CsMoTeO6 (P312)

The starting structure is a calculated one from the Alexandria database (agm005068941).

The geometry is from r2SCAN (VASP, 520 eV cutoff) under symmetry constraints. Values from the machine-learned potential MACE-MPA-0 follow a separate relaxation.

Computing times, on virtual CPUs of a shared Intel Xeon server
Method | k-points | One run
r2SCAN (VASP) | 7×7×5 | not given
SCAN (VASP) | 7×7×5 | not given
MACE-MPA-0 | n/a | under 1 s on 1 CPU
PBEsol+DMFT (w2dynamics) | 8×8×6 | 13 min on 8 CPUs
One run is the wall time to compute the 9-atom cell from scratch, at fixed geometry with those k-points, plus any analysis of its bands, orbitals and charges, which differs between methods. DMFT's k-points and times are for primitive cells, which can have fewer atoms, and one run covers its bands and all the iterations of its loop.

The density of states is a broadened average over interpolated bands, and can be 20% or more from the value at the Fermi level itself.

data_CsMoTeO6
_symmetry_space_group_name_H-M 'P312'
_symmetry_Int_Tables_number 149
_cell_length_a 5.346
_cell_length_b 5.346
_cell_length_c 6.605
_cell_angle_alpha 90
_cell_angle_beta 90
_cell_angle_gamma 120
loop_
_atom_site_label
_atom_site_fract_x
_atom_site_fract_y
_atom_site_fract_z
O1 0.0035 0.5859 0.3292
Mo1 0.3333 0.6667 0.5
Te1 0.6667 0.3333 0.5
Cs1 0 0 0

Property | r2SCAN | MACE-MPA-0
Formation energy (eV/atom) | −1.733 | n/a
Volume per atom (Å³) | 18.16 | 19.36
Bulk modulus (GPa) | n/a | 49
Density of states at E_F (states/eV per atom) | 0.20 | n/a

It has no band gap in r2SCAN, and the states at the Fermi level are mainly Mo d and O p. The hybrid HSE06 in the program VASP has no result, as it failed a test of convergence. Dynamical mean-field theory (PBEsol+DMFT in w2dynamics; U = 3.7 eV and J = 0.53 eV on Mo d; a static U of 8 eV on O p and 2 eV on Te p) describes the paramagnet at 600 K. Such results depend on U and J, and some true Mott insulators stay metals. The paramagnet is a metal whose quasiparticles are damped, so its mass enhancement is rough. It has a mass enhancement of 1.7 and no large unscreened d moment.

At 0 K, MACE-MPA-0 finds no imaginary vibration in a supercell of 72 atoms.